Relaxed structures: GeSi5N8

One point defect at a time was put into GeSi5N8: N vacancy (site 1 of 8); N vacancy (site 2 of 8). The perfect cell has 28 atoms. Its lattice was held, and the atoms relaxed.

A neutral N vacancy (site 1 of 8) in GeSi5N8 (Pm), 28-atom cell, spin-polarized, relaxed in PBE (GPAW):
27
Lattice="-5.9301 0 0 0 -3.847 6.719 2.965 7.7703 0.0019" pbc="T T T"
N -4.433 2.438 0.186
N -1.497 2.438 0.186
Si 0 2.428 1.095
Si -2.965 2.444 1.164
Ge -2.965 5.558 1.52
Ge 0 5.157 1.776
N -1.44 6.364 2.093
N 1.44 6.364 2.093
N -2.965 1.045 2.205
N 0 1.017 2.16
N -2.965 3.83 2.24
Si -4.432 0.213 2.713
Si -1.499 0.213 2.713
Si -2.965 3.73 3.995
Si 0 3.817 4.086
N -4.455 0.067 4.457
N -1.476 0.067 4.457
N -1.463 2.928 4.478
N 1.463 2.928 4.478
N 0 -2.424 4.711
N -2.965 -2.38 4.813
Si -4.459 -1.535 5.152
Si -1.471 -1.535 5.152
Si -1.45 1.471 5.513
Si 1.45 1.471 5.513
N -2.965 1.511 6.395
N 0 1.465 6.484

A neutral N vacancy (site 2 of 8) in GeSi5N8 (Pm), 28-atom cell, spin-polarized, relaxed in PBE (GPAW):
27
Lattice="-5.9301 0 0 0 -3.847 6.719 2.965 7.7703 0.0019" pbc="T T T"
N -1.483 2.402 0.241
N -4.448 2.35 0.279
Si -2.962 2.464 1.216
Si -0.003 2.464 1.216
Ge -2.955 5.565 1.491
Ge -0.01 5.565 1.491
N 1.483 6.509 1.932
N -1.483 6.542 2.068
N -2.954 1.102 2.321
N -0.011 1.102 2.321
N -2.959 3.871 2.252
N -0.006 3.871 2.252
Si -1.483 0.261 2.739
Si -4.448 0.358 2.935
Si -2.963 3.703 3.994
Si -0.002 3.703 3.994
N -1.483 -0.032 4.459
N -1.483 2.884 4.501
N 1.483 2.946 4.517
N -2.959 -2.476 4.74
N -0.006 -2.476 4.74
Si -4.448 -1.654 5.236
Si -1.483 -1.633 5.205
Si 1.483 1.375 5.325
Si -1.483 1.411 5.454
N -2.983 1.367 6.349
N 0.018 1.367 6.349
